Orthorhombic MgZr5ScSn from first principles

MgZr5ScSn was built from MgZr6Sn (P-6m2) by replacing 16.7% of the Zr by Sc in an ordered pattern.

r2SCAN: meta-GGA DFT, gave the structure
HSE06: hybrid DFT, relaxed for itself
PBEsol: plane-wave DFT, relaxed for itself
PET-OMat-S: machine-learned potential, relaxed for itself

Computing times, on virtual CPUs of a shared AMD EPYC server
Method | k-points | One run
r2SCAN | 7×7×8 | 2.4 min on 1 CPU
PBEsol | 7×7×8 | 96 s on 1 CPU
HISS | 6×6×7 | 95 s on 6 CPUs
HSE06 | 6×6×7 | 84 s on 6 CPUs
PET-OMat-S | n/a | under 1 s on 1 CPU
One run is the wall time to compute the 8-atom cell from scratch, at fixed geometry with those k-points, plus any analysis of its bands, orbitals and charges, which differs between methods.

HSE06 tends to make a metal's bands too wide and its moments too large, so a GGA is often nearer to measurement. The density of states is a broadened average over interpolated bands, and can be 20% or more from the value at the Fermi level itself.

Property | r2SCAN | HSE06 | PBEsol | PET-OMat-S
Formation energy (eV/atom) | −0.196 | −0.181 | −0.208 | −0.178
Volume per atom (Å³) | 22.48 | 22.46 | 21.65 | 22.53
Bulk modulus (GPa) | 88 | n/a | 92 | 85
Density of states within 0.4 eV of E_F (states/eV per atom) | 0.97 | 0.78 | 1.02 | n/a
Shear modulus (GPa) | 43 | n/a | 43 | 38
Debye temperature from elasticity (K) | 318 | n/a | 315 | 297

It has no band gap in r2SCAN, and the states at the Fermi level are mainly Zr d. It has none in HISS or HSE06 either.

At 0 K, PBEsol finds no imaginary vibration at the zone centre. Its r2SCAN energy of mixing from MgZr6Sn and MgSc6Sn in the P-6m2 structure is +14 meV/atom.

The crystal is orthorhombic (Amm2). Its primitive cell in POSCAR format:
MgZr5ScSn
1.0
6.3446 -0.01 0
-3.181 5.4896 0
0 0 5.1679
Mg Sc Zr Sn
1 1 5 1
Direct
0.999 0.001 0
0.495 0.505 0
0.0054 0.5036 0
0.4964 0.9946 0
0.8321 0.1679 0.5
0.3297 0.1602 0.5
0.8398 0.6703 0.5
0.336 0.664 0.5